Relaxed structures: YNbO4

A uniaxial stress strained YNbO4 along [001]. Positive strain is tensile. Indices refer to the conventional cell of the ordered crystal (P21/c). The atoms and the rest of the lattice relaxed, so that the only stress is the imposed one.

YNbO4 (P21/c), unstable to distortion according to a learned potential, relaxed in PBE (VASP):
{"group": "P2_1/c", "cell": {"a": 5.877, "b": 5.0, "c": 5.826, "beta": 110.76}, "sites": [["Nb", "2a", 0, 0, 0], ["O", "4e", 0.122, 0.2133, 0.3156], ["O", "4e", 0.3231, 0.6604, 0.619], ["Y", "2d", 0.5, 0, 0.5]]}

YNbO4 (P21/c), -2.4% uniaxial strain along [001], relaxed in PBE (VASP):
{"group": "P2_1/c", "cell": {"a": 5.836, "b": 5.077, "c": 5.687, "beta": 109.62}, "sites": [["Nb", "2a", 0, 0, 0], ["O", "4e", 0.1221, 0.2097, 0.319], ["O", "4e", 0.3235, 0.6573, 0.6141], ["Y", "2d", 0.5, 0, 0.5]]}

YNbO4 (P21/c), -1.2% uniaxial strain along [001], relaxed in PBE (VASP):
{"group": "P2_1/c", "cell": {"a": 5.856, "b": 5.039, "c": 5.756, "beta": 110.19}, "sites": [["Nb", "2a", 0, 0, 0], ["O", "4e", 0.1221, 0.2116, 0.3172], ["O", "4e", 0.3232, 0.6589, 0.6166], ["Y", "2d", 0.5, 0, 0.5]]}

YNbO4 (P21/c), +1.2% uniaxial strain along [001], relaxed in PBE (VASP):
{"group": "P2_1/c", "cell": {"a": 5.897, "b": 4.963, "c": 5.896, "beta": 111.32}, "sites": [["Nb", "2a", 0, 0, 0], ["O", "4e", 0.1219, 0.2147, 0.3143], ["O", "4e", 0.3229, 0.6618, 0.6212], ["Y", "2d", 0.5, 0, 0.5]]}

YNbO4 (P21/c), +2.4% uniaxial strain along [001], relaxed in PBE (VASP):
{"group": "P2_1/c", "cell": {"a": 5.916, "b": 4.926, "c": 5.966, "beta": 111.87}, "sites": [["Nb", "2a", 0, 0, 0], ["O", "4e", 0.1217, 0.2159, 0.3131], ["O", "4e", 0.3229, 0.6631, 0.6232], ["Y", "2d", 0.5, 0, 0.5]]}

YNbO4 (P21/c), +2.4% uniaxial strain along [001], other dimensions held, relaxed in PBE (VASP):
{"group": "P2_1/c", "cell": {"a": 5.895, "b": 5.0, "c": 5.966, "beta": 111.21}, "sites": [["Nb", "2a", 0, 0, 0], ["O", "4e", 0.1208, 0.2155, 0.3117], ["O", "4e", 0.3232, 0.6612, 0.6222], ["Y", "2d", 0.5, 0, 0.5]]}
